Computed properties of Co4Pd5Ni (P2/m)

Co4Pd5Ni was modelled from Co4Pt5Ni (P2/m; itself made from CoPt by substitution) by replacing Pt by Pd.

PBEsol: plane-wave DFT (VASP), gave the structure
PET-OMat-S: machine-learned potential, relaxed for itself
r2SCAN: meta-GGA DFT (VASP), at the PBEsol geometry

Computing times, on virtual CPUs of a shared Intel Xeon server
Method | k-points | One run
PBEsol (VASP) | 7×11×3 | not given
r2SCAN (VASP) | 7×11×3 | not given
PET-OMat-S | n/a | under 1 s on 1 CPU
PBEsol+DMFT (w2dynamics) | 14×8×4 | 28 min on 16 CPUs
One run is the wall time to compute the 10-atom cell from scratch, at fixed geometry with those k-points, plus any analysis of its bands, orbitals and charges, which differs between methods. DMFT's k-points and times are for primitive cells, which can have fewer atoms, and one run covers its bands and all the iterations of its loop.

A machine-learned potential finds that this structure, once disturbed, distorts and gains at least 5 meV per atom. The density of states is a broadened average over interpolated bands, and can be 20% or more from the value at the Fermi level itself. The spins were started parallel, and another order may lie lower.

The crystal is monoclinic (P2/m). Its primitive cell in POSCAR format:
Co4Pd5Ni
1.0
4.4971 0 0.022
0 2.6309 0
-1.2814 0 10.6917
Co Ni Pd
4 1 5
Direct
0.9098 0 0.7035
0.0902 0 0.2965
0.7158 0 0.1073
0.2842 0 0.8927
0.5 0 0.5
0.4071 0.5 0.699
0 0.5 0.5
0.5929 0.5 0.301
0.2114 0.5 0.0961
0.7886 0.5 0.9039

Property | Method and value
Formation energy (eV/atom) | PBEsol gives 0.072, PET-OMat-S gives 0.059
Spin moment per atom (μB) | PBEsol gives 0.99, r2SCAN gives 1.06
Volume per atom (Å³) | PBEsol gives 12.66, PET-OMat-S gives 13.28
Bulk modulus (GPa) | PET-OMat-S gives 155
Density of states at E_F (states/eV per atom) | PBEsol gives 1.20, r2SCAN gives 0.86

It has no band gap in PBEsol, and the states at the Fermi level are mainly Co d and Pd d. Dynamical mean-field theory (PBEsol+DMFT in w2dynamics; U = 7.3 eV and J = 0.88 eV on Co d; U = 8.5 eV and J = 0.93 eV on Ni d; U = 5.1 eV and J = 0.7 eV on Pd d) describes the paramagnet at 600 K. Such results depend on U and J. The paramagnet is a bad metal, in which d electrons of Co scatter too strongly to form quasiparticles, so it has no mass enhancement. It has unscreened d moments of up to 1.8 μB.

At 0 K, PET-OMat-S finds it unstable, with imaginary vibration in a supercell of 80 atoms (down to 51i cm⁻¹). In PBEsol it is unstable against its elements.